Relaxed structures: Hf3SnS7Se

In Hf3SnS7Se, every Sn atom was replaced by Ti or Pt. Each began in the structure of Hf3SnS7Se, and the atoms and the lattice relaxed within its symmetry.

Hf3SnS7Se (P3m1), relaxed in LDA (GPAW):
{"group": "P3m1", "cell": {"a": 3.589, "c": 22.879}, "sites": [["Hf", "1b", "1/3", "2/3", 0.5055], ["Hf", "1b", "1/3", "2/3", 0.7515], ["Hf", "1b", "1/3", "2/3", 0.9985], ["S", "1a", 0, 0, 0.1831], ["S", "1a", 0, 0, 0.6889], ["S", "1a", 0, 0, 0.936], ["S", "1c", "2/3", "1/3", 0.0611], ["S", "1c", "2/3", "1/3", 0.3124], ["S", "1c", "2/3", "1/3", 0.5669], ["S", "1c", "2/3", "1/3", 0.814], ["Se", "1a", 0, 0, 0.4344], ["Sn", "1b", "1/3", "2/3", 0.2477]]}

Hf3SnS7Se (P3m1), relaxed in HSE06+D3(BJ) (VASP):
{"group": "P3m1", "cell": {"a": 3.604, "c": 22.859}, "sites": [["Hf", "1b", "1/3", "2/3", 0.5055], ["Hf", "1b", "1/3", "2/3", 0.7514], ["Hf", "1b", "1/3", "2/3", 0.9986], ["S", "1a", 0, 0, 0.1838], ["S", "1a", 0, 0, 0.6889], ["S", "1a", 0, 0, 0.9361], ["S", "1c", "2/3", "1/3", 0.0611], ["S", "1c", "2/3", "1/3", 0.3112], ["S", "1c", "2/3", "1/3", 0.5671], ["S", "1c", "2/3", "1/3", 0.8139], ["Se", "1a", 0, 0, 0.4347], ["Sn", "1b", "1/3", "2/3", 0.2475]]}

Hf3PtS7Se (P3m1), relaxed in rev-vdW-DF2 (VASP):
{"group": "P3m1", "cell": {"a": 3.615, "c": 22.723}, "sites": [["Hf", "1b", "1/3", "2/3", 0.0078], ["Hf", "1b", "1/3", "2/3", 0.4963], ["Hf", "1b", "1/3", "2/3", 0.7514], ["Pt", "1b", "1/3", "2/3", 0.2478], ["S", "1a", 0, 0, 0.1947], ["S", "1a", 0, 0, 0.6875], ["S", "1a", 0, 0, 0.9438], ["S", "1c", "2/3", "1/3", 0.0718], ["S", "1c", "2/3", "1/3", 0.3008], ["S", "1c", "2/3", "1/3", 0.5592], ["S", "1c", "2/3", "1/3", 0.8154], ["Se", "1a", 0, 0, 0.4235]]}

Hf3PtS7Se (P3m1), relaxed in LDA (GPAW):
{"group": "P3m1", "cell": {"a": 3.563, "c": 22.014}, "sites": [["Hf", "1b", "1/3", "2/3", 0.0089], ["Hf", "1b", "1/3", "2/3", 0.4949], ["Hf", "1b", "1/3", "2/3", 0.7514], ["Pt", "1b", "1/3", "2/3", 0.2482], ["S", "1a", 0, 0, 0.1945], ["S", "1a", 0, 0, 0.6857], ["S", "1a", 0, 0, 0.9433], ["S", "1c", "2/3", "1/3", 0.0747], ["S", "1c", "2/3", "1/3", 0.3018], ["S", "1c", "2/3", "1/3", 0.5593], ["S", "1c", "2/3", "1/3", 0.8169], ["Se", "1a", 0, 0, 0.4204]]}

Hf3PtS7Se (P3m1), relaxed in HSE06+D3(BJ) (VASP):
{"group": "P3m1", "cell": {"a": 3.571, "c": 22.038}, "sites": [["Hf", "1b", "1/3", "2/3", 0.0085], ["Hf", "1b", "1/3", "2/3", 0.4954], ["Hf", "1b", "1/3", "2/3", 0.7513], ["Pt", "1b", "1/3", "2/3", 0.2479], ["S", "1a", 0, 0, 0.1944], ["S", "1a", 0, 0, 0.6858], ["S", "1a", 0, 0, 0.943], ["S", "1c", "2/3", "1/3", 0.074], ["S", "1c", "2/3", "1/3", 0.3014], ["S", "1c", "2/3", "1/3", 0.5599], ["S", "1c", "2/3", "1/3", 0.8168], ["Se", "1a", 0, 0, 0.4214]]}
